Relaxed structures: PbSnTe2

One point defect at a time was put into strained PbSnTe2: Pb-on-Sn antisite; Te vacancy (next to 2 Pb and 4 Sn). The perfect cell has 32 atoms. Its lattice was held, and the atoms relaxed.

PbSnTe2 (Cmmm), under -1% of biaxial strain in the (110) plane ({100} on the underlying cubic axes), relaxed in PBEsol (VASP):
{"group": "Cmmm", "cell": {"a": 6.307, "b": 6.374, "c": 6.31}, "sites": [["Pb", "2d", 0, 0, 0.5], ["Sn", "2b", 0, 0.5, 0], ["Te", "2a", 0, 0, 0], ["Te", "2c", 0, 0.5, 0.5]]}

A neutral Pb-on-Sn antisite in PbSnTe2 (Cmmm), under -1% of biaxial strain in the (110) plane ({100} on the underlying cubic axes), 32-atom cell, relaxed in PBEsol (VASP):
{"group": "Immm", "cell": {"a": 12.615, "b": 12.62, "c": 12.748}, "sites": [["Pb", "2a", 0, 0, 0], ["Pb", "8l", 0, 0.2501, 0.2501], ["Pb", "8n", 0.2499, 0.2499, 0.5], ["Sn", "2b", 0, 0.5, 0.5], ["Sn", "2c", 0, 0, 0.5], ["Sn", "2d", 0, 0.5, 0], ["Sn", "8m", 0.2498, 0.5, 0.2498], ["Te", "4e", 0.2471, 0.5, 0.5], ["Te", "4f", 0.25, 0.5, 0], ["Te", "4g", 0, 0.253, 0], ["Te", "4h", 0, 0.25, 0.5], ["Te", "4i", 0, 0, 0.253], ["Te", "4j", 0, 0.5, 0.25], ["Te", "8k", 0.25, 0.25, 0.25]]}

A neutral Te vacancy (next to 2 Pb and 4 Sn) in PbSnTe2 (Cmmm), under -1% of biaxial strain in the (110) plane ({100} on the underlying cubic axes), 32-atom cell, relaxed in PBEsol (VASP):
{"group": "Immm", "cell": {"a": 12.615, "b": 12.62, "c": 12.748}, "sites": [["Pb", "4g", 0, 0.2289, 0], ["Pb", "4h", 0, 0.2501, 0.5], ["Pb", "8k", 0.25, 0.25, 0.25], ["Sn", "4e", 0.2455, 0, 0], ["Sn", "4f", 0.248, 0.5, 0], ["Sn", "4i", 0, 0, 0.2475], ["Sn", "4j", 0, 0.5, 0.2478], ["Te", "2b", 0, 0.5, 0.5], ["Te", "2c", 0, 0, 0.5], ["Te", "2d", 0, 0.5, 0], ["Te", "8l", 0, 0.2501, 0.2492], ["Te", "8m", 0.2499, 0.5, 0.2499], ["Te", "8n", 0.2493, 0.2503, 0]]}
